Relaxed structures: GeSi7

In GeSi7, one Si atom in 28 (site 3 of 7) was replaced by B, P or Co. All runs used one cell of 32 atoms, in which the atoms and the lattice relaxed.

GeSi7 (P1), relaxed in PBEsol (GPAW):
32
Lattice="5.2466 -1.9358 6.5945 6.4115 5.8002 -0.0014 -7.5779 1.9325 6.5932" pbc="T T T"
Si 4.662 3.867 0.823
Si 0.574 1.933 1.235
Si 1.161 0 2.463
Si 1.161 3.867 2.462
Si 3.482 3.865 2.85
Ge 4.081 1.932 4.121
Ge 4.081 5.8 4.12
Si 0.039 -0.001 4.539
Si 6.451 1.932 4.539
Si 0.038 3.866 4.538
Si 0.586 1.933 5.779
Si 6.998 3.866 5.779
Si 0.586 5.8 5.778
Si 2.902 1.931 6.21
Si -3.51 3.865 6.209
Si 9.314 3.864 6.21
Si 2.901 5.798 6.209
Si 3.497 -0.002 7.418
Si -2.915 1.932 7.417
Si 3.497 3.865 7.417
Si -0.592 1.932 7.829
Si 5.82 3.865 7.829
Si -0.592 5.799 7.828
Si -0.004 -0.002 9.057
Si -0.005 3.866 9.056
Si 2.316 -0.003 9.444
Si -4.096 1.931 9.444
Si 2.316 3.864 9.443
Ge 2.915 1.931 10.715
Ge 2.915 5.798 10.714
Si -1.127 -0.003 11.133
Si -0.579 1.931 12.373

B substituting for Si (site 3 of 7) in GeSi7 (P1), 1 in 28, relaxed in PBEsol (GPAW):
32
Lattice="5.2087 -1.9191 6.5334 6.3474 5.7496 0.0127 -7.4863 1.9143 6.5023" pbc="T T T"
Si 4.612 3.78 0.798
Si 0.575 1.908 1.219
Si 1.229 -0.001 2.416
Si 1.172 3.828 2.437
Si 3.475 3.843 2.856
Ge 4.051 1.853 4.043
Ge 4.035 5.782 4.135
Si 0.066 0.019 4.469
Si 6.407 1.894 4.517
Si 0.073 3.843 4.513
Si 6.931 3.84 5.721
Si 0.666 5.769 5.737
Si 0.543 1.916 5.764
Si 2.861 1.929 6.137
Si 9.233 3.815 6.134
Si -3.401 3.607 6.288
Si 2.958 5.967 6.298
Si 3.478 -0.001 7.333
B -2.862 1.914 7.32
Si 3.471 3.882 7.323
Si -0.843 1.913 7.699
Si -0.571 5.748 7.743
Si 5.774 3.837 7.773
Si -0.022 0.054 8.925
Si -0.029 3.782 8.915
Si -3.902 1.91 9.089
Si 2.281 3.79 9.35
Si 2.293 0.024 9.351
Ge 2.893 5.778 10.526
Ge 2.91 1.911 10.679
Si -1.11 -0.018 11.01
Si -0.48 1.883 12.243

P substituting for Si (site 3 of 7) in GeSi7 (P1), 1 in 28, relaxed in PBEsol (GPAW):
32
Lattice="5.2477 -1.9142 6.574 6.4286 5.7879 0.0015 -7.5697 1.9005 6.5617" pbc="T T T"
Si 4.678 3.859 0.84
Si 0.57 1.934 1.231
Si 1.171 0.006 2.429
Si 1.185 3.85 2.453
Si 3.492 3.87 2.858
Ge 4.112 1.933 4.103
Ge 4.115 5.81 4.111
Si 0.061 -0.001 4.508
Si 6.479 1.932 4.541
Si 0.069 3.857 4.519
Si 0.586 1.924 5.745
Si 7.02 3.866 5.76
Si 0.61 5.785 5.766
Si 2.896 1.928 6.179
Si -3.5 3.824 6.199
Si 9.326 3.866 6.177
Si 2.922 5.784 6.199
Si 3.502 0.004 7.388
P -2.907 1.909 7.392
Si 3.521 3.847 7.405
Si -0.594 1.919 7.791
Si 5.841 3.853 7.798
Si -0.575 5.766 7.794
Si -0.014 -0.011 9.021
Si -0.006 3.843 9.022
Si 2.306 0.016 9.394
Si -4.085 1.908 9.39
Si 2.31 3.819 9.408
Ge 2.947 1.909 10.694
Ge 2.941 5.755 10.652
Si -1.128 -0.012 11.086
Si -0.564 1.894 12.338

Co substituting for Si (site 3 of 7) in GeSi7 (P1), 1 in 28, relaxed in PBEsol (GPAW):
32
Lattice="5.1978 -1.9218 6.5215 6.3619 5.8242 0.0101 -7.5151 1.949 6.5353" pbc="T T T"
Si 4.642 3.96 0.83
Si 0.576 1.946 1.236
Si 1.222 0.016 2.416
Si 1.165 3.884 2.454
Si 3.471 3.9 2.854
Ge 4.055 1.913 4.052
Ge 4.04 5.85 4.131
Si 0.058 0.023 4.475
Si 6.411 1.95 4.513
Si 0.047 3.891 4.515
Si 6.933 3.908 5.722
Si 0.521 1.949 5.752
Si 0.616 5.83 5.752
Si 2.849 1.911 6.134
Si 9.239 3.945 6.116
Si -3.428 3.888 6.322
Si 2.927 5.806 6.271
Co -2.943 1.928 7.186
Si 3.458 0.017 7.362
Si 3.467 3.817 7.359
Si -0.808 1.972 7.734
Si 5.776 3.901 7.77
Si -0.567 5.85 7.779
Si -0.063 0.053 8.944
Si -0.046 3.873 8.956
Si -3.918 1.979 9.133
Si 2.258 0.041 9.371
Si 2.273 3.876 9.375
Ge 2.901 5.88 10.551
Ge 2.872 1.952 10.687
Si -1.108 0.018 11.039
Si -0.541 1.953 12.279
